Relaxed structures: NiZnN2Cl2

Hydrostatic pressure was applied to NiZnN2Cl2. The atoms and the lattice relaxed at each pressure.

NiZnN2Cl2 (Amm2), at 2 GPa, relaxed in rev-vdW-DF2 (VASP):
{"group": "Amm2", "cell": {"a": 3.406, "b": 3.265, "c": 15.724}, "sites": [["Cl", "2a", 0, 0, 0.147], ["Cl", "2b", 0.5, 0, 0.4936], ["N", "2a", 0, 0, 0.4304], ["N", "2b", 0.5, 0, 0.8188], ["Ni", "2a", 0, 0, 0.8649], ["Zn", "2b", 0.5, 0, 0.2453]]}

NiZnN2Cl2 (Amm2), at 4 GPa, relaxed in rev-vdW-DF2 (VASP):
{"group": "Amm2", "cell": {"a": 3.398, "b": 3.24, "c": 15.41}, "sites": [["Cl", "2a", 0, 0, 0.1441], ["Cl", "2b", 0.5, 0, 0.4959], ["N", "2a", 0, 0, 0.4322], ["N", "2b", 0.5, 0, 0.8187], ["Ni", "2a", 0, 0, 0.8652], ["Zn", "2b", 0.5, 0, 0.2438]]}

NiZnN2Cl2 (Amm2), at 6 GPa, relaxed in rev-vdW-DF2 (VASP):
{"group": "Amm2", "cell": {"a": 3.487, "b": 3.185, "c": 14.734}, "sites": [["Cl", "2a", 0, 0, 0.1431], ["Cl", "2b", 0.5, 0, 0.4964], ["N", "2a", 0, 0, 0.4314], ["N", "2b", 0.5, 0, 0.8248], ["Ni", "2a", 0, 0, 0.8607], ["Zn", "2b", 0.5, 0, 0.2436]]}
